BaMoF6 (R-3m)

The starting structure is a calculated one, made by putting other elements into a structure from the Materials Project or the Crystallography Open Database and relaxing it with the learned potential PET-OMat.

The geometry is from PBEsol (our DFT code, 420 eV cutoff) under symmetry constraints. Values from r2SCAN (our DFT code) follow a separate relaxation.

Computing times, on virtual CPUs of a shared AMD EPYC server
Method | k-points | One run
PBEsol (our DFT code) | 8×8×8 | 74 s on 1 CPU
SCAN+rVV10 (VASP) | 8×8×8 | not given
r2SCAN (our DFT code) | 8×8×8 | 49 s on 1 CPU
One run is the wall time to compute the 8-atom cell from scratch, at fixed geometry with those k-points, plus any analysis of its bands, orbitals and charges, which differs between methods.

PBEsol often misses the gap of magnetic compounds like this one. Bulk BaMoF6 was computed with parallel spins. At its relaxed geometry under PBEsol, the lower of two antiparallel starts ends within 15 meV per magnetic atom, so the true order is left open.

The crystal is trigonal, R-3m (No. 166, hexagonal axes), with a = 7.475 Å, c = 7.311 Å. Its sites are F 18h (0.2142, 0.4284, 0.003); Mo 3b (0, 0, 1/2); Ba 3a (0, 0, 0). Mo has 6 F at 1.95 Å.

At 0 K, PBEsol finds it unstable, with imaginary vibration at the zone centre (down to 30i cm⁻¹).

Property | PBEsol | r2SCAN
Formation energy (eV/atom) | −3.014 | −3.313
Spin moment per atom (μB) | 0.25 | 0.25
Volume per atom (Å³) | 14.74 | 14.95
Bulk modulus (GPa) | 55 | n/a
Shear modulus (GPa) | 13 | n/a
Debye temperature from elasticity (K) | 225 | n/a
Highest TO phonon at Γ (cm⁻¹) | 607 | 615

It has no band gap in PBEsol. The hybrid HSE06 in our DFT code has no result, as its electronic state failed the program's own checks. The hybrid HSE06 in the program VASP has no result, as it failed a test of convergence.